Relaxed structures: Hf4Nb2TiC7

In Hf4Nb2TiC7, one C atom in 14 (site 3 of 7) was replaced by N or Ge. All runs used one cell of 28 atoms, in which the atoms and the lattice relaxed.

N substituting for C (site 3 of 7) in Hf4Nb2TiC7 (Imm2), 1 in 14, relaxed in r2SCAN:
28
Lattice="-3.2186 4.5425 0 -3.2188 -4.5426 0 1.6094 2.2713 11.2544" pbc="T T T"
C -3.219 -2.271 0.012
C -3.219 2.271 0.014
Nb -1.607 -2.266 1.576
C -4.828 0 1.558
C -1.609 0 1.558
Nb -1.612 2.266 1.576
C -3.219 -2.271 3.185
Hf -3.219 0 3.182
Hf 0.001 0 3.182
C -3.219 2.271 3.184
C -4.828 0 4.831
C -1.609 0 4.831
Hf -4.823 2.271 4.836
Hf -1.615 2.271 4.836
Hf -3.219 -0.012 6.474
Hf 0 0.012 6.474
C -3.219 2.271 6.506
N 0 2.271 6.463
C -1.609 0 8.054
Ti -4.797 2.271 8.086
Ti -1.64 2.271 8.086
C -1.609 4.543 8.054
C -3.219 2.271 9.614
C 0 2.271 9.62
Hf -3.219 -0.007 9.653
Hf 0 0.007 9.653
Nb -1.607 -2.267 11.232
Nb -1.612 2.267 11.232

N substituting for C (site 3 of 7) in Hf4Nb2TiC7 (Imm2), 1 in 14, relaxed in PBEsol:
28
Lattice="-3.1946 4.5114 0 -3.1947 -4.5115 0 1.5974 2.2558 11.1762" pbc="T T T"
C -3.195 -2.256 0.014
C -3.195 2.256 0.015
C -4.792 0 1.543
C -1.597 0 1.544
Nb -1.595 -2.252 1.568
Nb -1.6 2.252 1.568
C -3.195 -2.256 3.159
Hf -3.195 0 3.16
C -3.195 2.256 3.158
Hf -3.194 4.511 3.16
C -4.792 0 4.796
C -1.597 0 4.796
Hf -4.787 2.256 4.806
Hf -1.602 2.256 4.806
Hf -3.195 -0.013 6.428
Hf 0 0.012 6.428
N 0 2.256 6.43
C -3.195 2.256 6.464
C -1.597 0 8.001
Ti -4.769 2.256 8.023
Ti -1.62 2.256 8.023
C -1.597 4.511 8.001
Hf -3.195 -0.004 9.586
Hf 0 0.004 9.586
C -3.195 2.256 9.55
C 0 2.256 9.553
Nb -1.595 -2.253 11.15
Nb -1.6 2.252 11.15

N substituting for C (site 3 of 7) in Hf4Nb2TiC7 (Imm2), 1 in 14, relaxed in HSE06:
28
Lattice="-3.2094 4.5307 0 -3.2096 -4.5309 0 1.6048 2.2654 11.2229" pbc="T T T"
C -3.21 -2.265 0.02
C -3.209 2.265 0.022
C -4.814 0 1.542
C -1.605 0 1.543
Nb -1.602 -2.258 1.568
Nb -1.608 2.258 1.568
C -3.21 -2.265 3.167
Hf -3.21 0 3.165
Hf 0.001 0 3.165
C -3.209 2.265 3.165
C -4.814 0 4.816
C -1.605 0 4.816
Hf -4.808 2.266 4.818
Hf -1.611 2.265 4.818
Hf -3.21 -0.012 6.457
Hf 0 0.012 6.457
C -3.209 2.265 6.502
N 0 2.265 6.457
C -1.605 0 8.035
C -1.605 4.531 8.035
Ti -4.783 2.265 8.068
Ti -1.636 2.265 8.068
Hf -3.21 -0.006 9.633
Hf 0 0.006 9.633
C -3.209 2.265 9.585
C 0 2.265 9.591
Nb -1.602 -2.26 11.203
Nb -1.607 2.26 11.203

Ge substituting for C (site 3 of 7) in Hf4Nb2TiC7 (Imm2), 1 in 14, relaxed in r2SCAN:
28
Lattice="-3.2478 4.6217 0 -3.2461 -4.6205 0 1.623 2.3103 11.432" pbc="T T T"
C -3.246 -2.31 0.022
Nb -3.231 0.019 0.002
Nb -0.016 -0.019 0.002
C -3.247 2.311 0.017
C -4.87 0.001 1.572
C -1.623 0 1.568
Nb -4.882 2.292 1.576
Nb -1.613 2.331 1.576
C -3.246 -2.31 3.171
Hf -3.245 -0.014 3.202
Hf -0.002 0.014 3.202
C -3.247 2.311 3.157
Hf -4.822 2.31 4.751
Hf -1.673 2.312 4.751
C -4.87 0.001 4.856
C -1.623 0 4.856
Hf -3.246 0.172 6.565
C -3.247 2.311 6.591
Hf -3.249 4.451 6.565
Ge 0 2.311 6.671
C -1.623 0 8.222
C -1.624 4.621 8.222
Ti -4.773 2.309 8.366
Ti -1.722 2.313 8.366
Hf -3.245 -0.021 9.82
Hf -0.002 0.022 9.82
C -3.247 2.311 9.848
C 0 2.311 9.848

Ge substituting for C (site 3 of 7) in Hf4Nb2TiC7 (Imm2), 1 in 14, relaxed in PBEsol:
28
Lattice="-3.2219 4.588 0 -3.2207 -4.5872 0 1.6103 2.2936 11.3512" pbc="T T T"
C -3.221 -2.293 0.022
Nb -3.207 0.018 0
Nb -0.015 -0.017 0
C -3.222 2.294 0.018
C -4.832 0.001 1.557
C -1.611 0 1.554
Nb -4.842 2.277 1.566
Nb -1.601 2.311 1.566
C -3.221 -2.293 3.148
C -3.222 2.294 3.129
Hf -3.22 -0.016 3.176
Hf -0.001 0.016 3.176
Hf -4.781 2.294 4.714
Hf -1.662 2.294 4.714
C -4.832 0.001 4.827
C -1.611 0 4.827
Hf -3.22 0.174 6.516
C -3.222 2.294 6.548
Hf -3.223 4.415 6.516
Ge 0 2.294 6.631
C -1.611 0 8.16
C -1.611 4.588 8.16
Ti -4.728 2.294 8.315
Ti -1.715 2.295 8.315
Hf -3.22 -0.023 9.753
Hf -0.001 0.024 9.753
C -3.222 2.294 9.782
C 0 2.294 9.77

Ge substituting for C (site 3 of 7) in Hf4Nb2TiC7 (Imm2), 1 in 14, relaxed in HSE06:
28
Lattice="-3.2382 4.6111 0 -3.2358 -4.6094 0 1.6179 2.3047 11.4028" pbc="T T T"
C -3.236 -2.304 0.029
Nb -3.219 0.021 0.002
Nb -0.018 -0.02 0.002
C -3.238 2.306 0.024
C -4.855 0.001 1.557
C -1.618 0 1.552
Nb -4.867 2.284 1.57
Nb -1.608 2.328 1.57
C -3.238 2.306 3.138
C -3.236 -2.304 3.151
Hf -3.235 -0.012 3.188
Hf -0.002 0.013 3.188
Hf -4.81 2.305 4.739
Hf -1.666 2.307 4.739
C -4.855 0.001 4.842
C -1.618 0 4.842
Hf -3.236 0.171 6.548
Hf -3.239 4.441 6.548
C -3.238 2.306 6.591
Ge -0.001 2.305 6.664
C -1.618 0 8.203
C -1.62 4.611 8.204
Ti -4.755 2.304 8.348
Ti -1.72 2.308 8.348
Hf -3.234 -0.02 9.8
Hf -0.003 0.02 9.8
C -3.238 2.306 9.823
C -0.001 2.305 9.825
